Relaxed structures: YLiS2O8

In YLiS2O8 at 10 GPa, every Li atom was replaced by Ag or Au. Each began in the structure of YLiS2O8, and the atoms and the lattice relaxed at 10 GPa within its symmetry.

YAgS2O8 (Amm2), at 10 GPa, relaxed in LDA (ABINIT):
{"group": "Amm2", "cell": {"a": 6.574, "b": 6.607, "c": 6.038}, "sites": [["Ag", "2a", 0, 0, 0.6373], ["O", "4c", 0.1841, 0, 0.2749], ["O", "4c", 0.3254, 0, 0.7152], ["O", "4d", 0, 0.1813, 0.9957], ["O", "4e", 0.5, 0.1767, 0.0139], ["S", "2a", 0, 0, 0.1302], ["S", "2b", 0.5, 0, 0.8624], ["Y", "2b", 0.5, 0, 0.3706]]}

YAuS2O8 (Amm2), at 10 GPa, relaxed in LDA (ABINIT):
{"group": "Amm2", "cell": {"a": 6.597, "b": 6.591, "c": 6.12}, "sites": [["Au", "2a", 0, 0, 0.6345], ["O", "4c", 0.1856, 0, 0.2686], ["O", "4c", 0.3268, 0, 0.7188], ["O", "4d", 0, 0.1818, 0.9952], ["O", "4e", 0.5, 0.1772, 0.0158], ["S", "2a", 0, 0, 0.1292], ["S", "2b", 0.5, 0, 0.8658], ["Y", "2b", 0.5, 0, 0.3737]]}
